Relaxed structures: ZnSn2O5

In ZnSn2O5, every Zn atom was replaced by Mg or Cd. Each began in the structure of ZnSn2O5, and the atoms and the lattice relaxed within its symmetry.

ZnSn2O5 (Cmcm), relaxed in PBEsol (SIESTA):
{"group": "Cmcm", "cell": {"a": 3.991, "b": 10.506, "c": 10.265}, "sites": [["O", "4c", 0, 0.2289, 0.25], ["O", "8f", 0, 0.0517, 0.6157], ["O", "8f", 0, 0.302, 0.5666], ["Sn", "8f", 0, 0.1356, 0.0673], ["Zn", "4c", 0, 0.188, 0.75]]}

MgSn2O5 (Cmcm), relaxed in PBE (VASP):
{"group": "Cmcm", "cell": {"a": 3.994, "b": 10.477, "c": 10.33}, "sites": [["Mg", "4c", 0, 0.1876, 0.75], ["O", "4c", 0, 0.2265, 0.25], ["O", "8f", 0, 0.0517, 0.6154], ["O", "8f", 0, 0.3043, 0.5658], ["Sn", "8f", 0, 0.1351, 0.0667]]}

MgSn2O5 (Cmcm), relaxed in PBEsol (SIESTA):
{"group": "Cmcm", "cell": {"a": 3.993, "b": 10.52, "c": 10.283}, "sites": [["Mg", "4c", 0, 0.1898, 0.75], ["O", "4c", 0, 0.2277, 0.25], ["O", "8f", 0, 0.0515, 0.6162], ["O", "8f", 0, 0.3014, 0.5674], ["Sn", "8f", 0, 0.1349, 0.0668]]}

CdSn2O5 (Cmcm), relaxed in PBEsol (SIESTA):
{"group": "Cmcm", "cell": {"a": 3.982, "b": 10.856, "c": 10.737}, "sites": [["Cd", "4c", 0, 0.1913, 0.75], ["O", "4c", 0, 0.2047, 0.25], ["O", "8f", 0, 0.0486, 0.6096], ["O", "8f", 0, 0.3028, 0.5562], ["Sn", "8f", 0, 0.133, 0.064]]}

CdSn2O5 (Cmcm), held on the lattice of ZnSn2O5, relaxed in PBE (VASP):
{"group": "Cmcm", "cell": {"a": 3.992, "b": 10.503, "c": 10.423}, "sites": [["Cd", "4c", 0, 0.1954, 0.75], ["O", "4c", 0, 0.2048, 0.25], ["O", "8f", 0, 0.0478, 0.612], ["O", "8f", 0, 0.3111, 0.5496], ["Sn", "8f", 0, 0.1345, 0.0629]]}

CdSn2O5 (Cmcm), held on the lattice of ZnSn2O5, relaxed in PBEsol (SIESTA):
{"group": "Cmcm", "cell": {"a": 3.99, "b": 10.507, "c": 10.264}, "sites": [["Cd", "4c", 0, 0.1981, 0.75], ["O", "4c", 0, 0.2095, 0.25], ["O", "8f", 0, 0.048, 0.6148], ["O", "8f", 0, 0.3091, 0.5514], ["Sn", "8f", 0, 0.1341, 0.063]]}
